Orthorhombic Sr2Mg2HfScPt4 from first principles

This crystal was built from SrMgTiPt2 (I-4m2) by replacing Ti by Sc, then replacing 50% of the Sc by Hf in an ordered pattern.

Method
Structure relaxed by r2SCAN in our DFT code. Relaxed separately: the hybrid HSE06 (our DFT code) and PBEsol (our DFT code).

Computing times, on virtual CPUs of a shared AMD EPYC server
Method | k-points | One run
r2SCAN (our DFT code) | 5×6×6 | 1.8 min on 1 CPU
PBEsol (our DFT code) | 5×6×6 | 90 s on 1 CPU
LAK (VASP) | 5×6×6 | not given
mBEEF (VASP) | 5×6×6 | not given
HSE06 (our DFT code) | 5×6×6 | 63 s on 8 CPUs
One run is the wall time to compute the 10-atom cell from scratch, at fixed geometry with those k-points, plus any analysis of its bands, orbitals and charges, which differs between methods.

HSE06 tends to make a metal's bands too wide and its moments too large, so a GGA is often nearer to measurement. The density of states is a broadened average over interpolated bands, and can be 20% or more from the value at the Fermi level itself.

Properties
Formation energy (eV/atom): r2SCAN gives −0.944, HSE06 gives −0.939, PBEsol gives −0.822
Volume per atom (Å³): r2SCAN gives 22.45, HSE06 gives 22.59, PBEsol gives 21.95
Bulk modulus (GPa): HSE06 gives 82, PBEsol gives 87
Density of states within 0.4 eV of E_F (states/eV per atom): r2SCAN gives 0.52, HSE06 gives 0.43, PBEsol gives 0.55
Shear modulus (GPa): HSE06 gives 27, PBEsol gives 29
Debye temperature from elasticity (K): HSE06 gives 205, PBEsol gives 211

It has no band gap in r2SCAN. It has none in HSE06 either.

Stability
At 0 K, r2SCAN finds no imaginary vibration at the zone centre. Its r2SCAN energy of mixing from SrMgScPt2 and SrMgHfPt2 in the I-4m2 structure is −7 meV/atom.

Structure
The crystal is orthorhombic (C222). Its primitive cell in POSCAR format:
Sr2Mg2HfScPt4
1.0
-4.3563 4.3563 0
-4.3555 -4.3555 0
2.1777 2.1777 5.915
Mg Hf Sc Sr Pt
2 1 1 2 4
Direct
0.75 0 0.5
0.25 0.5 0.5
0.75 0.5 0.5
0.25 0 0.5
0.001 0 0
0.499 0.5 0
0.9943 0.39 0.7697
0.5057 0.8797 0.7697
0.5057 0.1203 0.2303
0.9943 0.61 0.2303